Relaxed structures: NaBiZr2O6

Biaxial strain was applied to NaBiZr2O6 in the (10-10) plane. Positive strain is tensile. The atoms and the rest of the lattice relaxed, so that the only stress is the imposed one.

NaBiZr2O6 (R3), -2% biaxial strain in the (10-10) plane, relaxed in r2SCAN:
10
Lattice="2.8083 -4.7072 1.6795 -2.8084 -4.7072 1.6798 0.0001 -4.7061 -3.3561" pbc="T T T"
O 0.491 -5.885 -1.636
O -1.245 -8.138 -1.326
O 1.768 -8.11 -0.478
Bi -0.003 -11.154 -0.003
Zr -0.006 -7.195 0.026
Na -0.01 -3.946 0.001
Zr 0.008 -0.192 0.009
O -1.631 -5.879 0.36
O 1.099 -5.858 1.244
O -0.47 -8.115 1.817

NaBiZr2O6 (R3), -2% biaxial strain in the (10-10) plane, relaxed in PBEsol:
10
Lattice="2.7968 -4.6892 1.6733 -2.7968 -4.6892 1.6733 0 -4.689 -3.346" pbc="T T T"
O 0.493 -5.862 -1.63
O -1.235 -8.118 -1.321
O 1.755 -8.092 -0.476
Bi 0.002 -11.096 -0.006
Zr -0.005 -7.173 0.026
Na -0.01 -3.914 -0.001
Zr 0.009 -0.185 0.01
O -1.63 -5.859 0.349
O 1.088 -5.836 1.248
O -0.466 -8.096 1.804

NaBiZr2O6 (R3), -1% biaxial strain in the (10-10) plane, relaxed in r2SCAN:
10
Lattice="2.837 -4.7551 1.6668 -2.837 -4.7551 1.6669 0 -4.7544 -3.3314" pbc="T T T"
O 0.493 -5.939 -1.624
O -1.277 -8.208 -1.307
O 1.769 -8.195 -0.482
Bi -0.002 -11.29 -0.002
Zr -0.003 -7.258 0.013
Na -0.004 -3.994 0.001
Zr 0.004 -0.193 0.005
O -1.635 -5.933 0.37
O 1.124 -5.924 1.238
O -0.468 -8.196 1.797

NaBiZr2O6 (R3), -1% biaxial strain in the (10-10) plane, relaxed in PBEsol:
10
Lattice="2.8253 -4.737 1.66 -2.8253 -4.737 1.66 0 -4.737 -3.3201" pbc="T T T"
O 0.499 -5.917 -1.618
O -1.267 -8.188 -1.3
O 1.756 -8.176 -0.479
Bi 0 -11.23 -0.004
Zr -0.003 -7.235 0.012
Na -0.005 -3.96 0
Zr 0.004 -0.185 0.005
O -1.634 -5.913 0.358
O 1.113 -5.903 1.242
O -0.464 -8.177 1.783

NaBiZr2O6 (R3), +1% biaxial strain in the (10-10) plane, relaxed in r2SCAN:
10
Lattice="2.8943 -4.8505 1.6421 -2.8943 -4.8505 1.6421 0 -4.8518 -3.2882" pbc="T T T"
O 0.486 -6.038 -1.598
O -1.337 -8.346 -1.273
O 1.772 -8.358 -0.497
Bi 0.005 -11.565 0.001
Zr 0.004 -7.384 -0.013
Na 0.003 -4.096 -0.002
Zr -0.004 -0.2 -0.006
O -1.65 -6.048 0.39
O 1.174 -6.054 1.223
O -0.454 -8.358 1.757

NaBiZr2O6 (R3), +1% biaxial strain in the (10-10) plane, relaxed in PBEsol:
10
Lattice="2.8824 -4.8325 1.6355 -2.8824 -4.8325 1.6355 0 -4.8331 -3.2726" pbc="T T T"
O 0.501 -6.017 -1.591
O -1.327 -8.328 -1.262
O 1.759 -8.34 -0.49
Bi 0.002 -11.502 0.003
Zr 0.003 -7.361 -0.013
Na 0.004 -4.06 -0.001
Zr -0.005 -0.189 -0.005
O -1.648 -6.025 0.377
O 1.163 -6.033 1.23
O -0.453 -8.34 1.745

NaBiZr2O6 (R3), +2% biaxial strain in the (10-10) plane, relaxed in r2SCAN:
10
Lattice="2.9229 -4.8978 1.63 -2.923 -4.8978 1.6301 0 -4.9014 -3.2707" pbc="T T T"
O 0.475 -6.083 -1.586
O -1.363 -8.415 -1.259
O 1.774 -8.436 -0.509
Bi 0.013 -11.704 0.001
Zr 0.009 -7.447 -0.027
Na 0.004 -4.15 -0.005
Zr -0.009 -0.206 -0.012
O -1.661 -6.108 0.4
O 1.198 -6.116 1.212
O -0.441 -8.439 1.738

NaBiZr2O6 (R3), +2% biaxial strain in the (10-10) plane, relaxed in PBEsol:
10
Lattice="2.911 -4.88 1.6235 -2.9109 -4.88 1.6234 -0.0001 -4.8817 -3.2519" pbc="T T T"
O 0.497 -6.064 -1.578
O -1.353 -8.399 -1.245
O 1.761 -8.418 -0.499
Bi 0.005 -11.639 0.006
Zr 0.006 -7.425 -0.026
Na 0.005 -4.114 -0.002
Zr -0.01 -0.193 -0.012
O -1.659 -6.084 0.385
O 1.188 -6.095 1.221
O -0.442 -8.42 1.726

NaBiZr2O6 (R3), +2% biaxial strain in the (10-10) plane, other dimensions held, relaxed in r2SCAN:
10
Lattice="2.923 -4.899 1.6545 -2.923 -4.899 1.6545 0 -4.899 -3.309" pbc="T T T"
O 0.457 -6.09 -1.609
O -1.367 -8.415 -1.248
O 1.771 -8.426 -0.53
Bi 0.009 -11.722 0.006
Zr 0.006 -7.436 -0.013
Na 0.002 -4.145 -0.003
Zr -0.006 -0.217 -0.007
O -1.658 -6.109 0.422
O 1.203 -6.111 1.212
O -0.417 -8.432 1.77

NaBiZr2O6 (R3), +2% biaxial strain in the (10-10) plane, other dimensions held, relaxed in PBEsol:
10
Lattice="2.9109 -4.8806 1.6477 -2.9109 -4.8806 1.6477 0 -4.8806 -3.2954" pbc="T T T"
O 0.48 -6.072 -1.605
O -1.357 -8.398 -1.238
O 1.757 -8.409 -0.525
Bi 0.006 -11.657 0.006
Zr 0.004 -7.415 -0.013
Na 0.002 -4.107 -0.002
Zr -0.006 -0.204 -0.007
O -1.66 -6.086 0.403
O 1.191 -6.091 1.224
O -0.416 -8.413 1.756
